Relaxed structures: SnO2

In SnO2, one Sn atom in 8 was replaced by Si, Fe or In. All runs used one cell of 24 atoms, in which the atoms and the lattice relaxed.

Si substituting for Sn in SnO2 (P42/mnm), 1 in 8, relaxed in PBE (Quantum ESPRESSO):
{"group": "Immm", "cell": {"a": 6.73, "b": 6.732, "c": 12.656}, "sites": [["O", "4e", 0.1971, 0, 0], ["O", "4f", 0.2108, 0, 0.5], ["O", "8l", 0, 0.3063, 0.372], ["O", "8l", 0, 0.3192, 0.108], ["O", "8m", 0.1928, 0, 0.2489], ["Si", "2d", 0, 0.5, 0], ["Sn", "2b", 0, 0.5, 0.5], ["Sn", "4i", 0, 0, 0.1226], ["Sn", "4i", 0, 0, 0.3777], ["Sn", "4j", 0, 0.5, 0.2426]]}

Fe substituting for Sn in SnO2 (P42/mnm), 1 in 8, spin-polarized, relaxed in PBE (Quantum ESPRESSO):
{"group": "Immm", "cell": {"a": 6.758, "b": 6.766, "c": 12.778}, "sites": [["Fe", "2d", 0, 0.5, 0], ["O", "4g", 0, 0.203, 0], ["O", "4h", 0, 0.196, 0.5], ["O", "8l", 0, 0.1926, 0.2511], ["O", "8m", 0.1847, 0.5, 0.1141], ["O", "8m", 0.1935, 0.5, 0.3731], ["Sn", "2b", 0, 0.5, 0.5], ["Sn", "4i", 0, 0, 0.1238], ["Sn", "4i", 0, 0, 0.3772], ["Sn", "4j", 0, 0.5, 0.2455]]}

In substituting for Sn in SnO2 (P42/mnm), 1 in 8, relaxed in PBE (Quantum ESPRESSO):
{"group": "Immm", "cell": {"a": 6.842, "b": 6.879, "c": 13.001}, "sites": [["In", "2d", 0, 0.5, 0], ["O", "4g", 0, 0.1888, 0], ["O", "4h", 0, 0.1926, 0.5], ["O", "8l", 0, 0.1937, 0.2484], ["O", "8m", 0.1922, 0.5, 0.3754], ["O", "8m", 0.1987, 0.5, 0.1307], ["Sn", "2b", 0, 0.5, 0.5], ["Sn", "4i", 0, 0, 0.1237], ["Sn", "4i", 0, 0, 0.3737], ["Sn", "4j", 0, 0.5, 0.2501]]}
